Trigonal Li2La2S3Se from first principles

Li2La2S3Se was derived from Cs2La2S3Se (P3m1) by replacing Cs by Li.

How was it computed?
r2SCAN: meta-GGA DFT (our DFT code), gave the structure
HSE06: hybrid DFT (VASP), at the r2SCAN geometry
PBEsol: plane-wave DFT (our DFT code), relaxed for itself
DD-RSH-CAM+SOC: dielectric-dependent hybrid DFT (our DFT code), at the r2SCAN geometry

Computing times, on virtual CPUs of a shared AMD EPYC server
Method | k-points | One run
r2SCAN (our DFT code) | 8×8×2 | 25 s on 1 CPU
PBEsol (our DFT code) | 8×8×2 | 22 s on 1 CPU
MGGAC (VASP) | 8×8×2 | not given
SCAN (VASP) | 8×8×2 | not given
HSE06 (VASP) | 5×5×1 | not given
DD-RSH-CAM+SOC (our DFT code) | 5×5×1 | 3.8 min on 2 CPUs
One run is the wall time to compute the 8-atom cell from scratch, at fixed geometry with those k-points, plus any analysis of its bands, orbitals and charges, which differs between methods. One run of DD-RSH-CAM+SOC (our DFT code) leaves out the run for its permittivity.

A machine-learned potential finds that this structure, once disturbed, distorts and gains at least 67 meV per atom. The formation energy's elemental references include the S8 molecule. DD-RSH-CAM is a range-separated dielectric-dependent hybrid on PBE, with full exact exchange at short range and a share 1/ε∞ at long range. Its range is here the published mean, and isn't fitted. By the cell's electronic permittivity in r2SCAN, 1/ε∞ is 19.1%.

What does the calculation predict?
Band gap (eV): r2SCAN gives 2.32, HSE06 gives 2.74, PBEsol gives 1.72, DD-RSH-CAM+SOC gives 3.12
Formation energy (eV/atom): r2SCAN gives −2.009, PBEsol gives −1.762
Volume per atom (Å³): r2SCAN gives 25.29, PBEsol gives 24.08
Harmonic-mean electron mass (m_e): r2SCAN gives 0.631, PBEsol gives 0.561
Harmonic-mean hole mass (m_e): r2SCAN gives 0.80, PBEsol gives 0.73
Long-wavelength refractive index: r2SCAN gives 2.29, PBEsol gives 2.48

In r2SCAN the gap is indirect; the valence edge is mainly S p and Se p; the conduction edge is mainly La d.

What is known of its stability?
At 0 K, r2SCAN finds it unstable, with imaginary vibration at the zone centre (down to 42i cm⁻¹).

Where are the atoms?
The crystal is trigonal (P3m1). Its primitive cell in POSCAR format:
Li2La2S3Se
1.0
2.0865 0 3.6139
2.0865 0 -3.6139
0 13.4142 0
S Se Li La
3 1 2 2
Direct
0 0 0.3593
0.3333 0.6667 0.1224
0.3333 0.6667 0.8671
0 0 0.6183
0 0 0.0068
0.3333 0.6667 0.4997
0.6667 0.3333 0.2439
0.6667 0.3333 0.752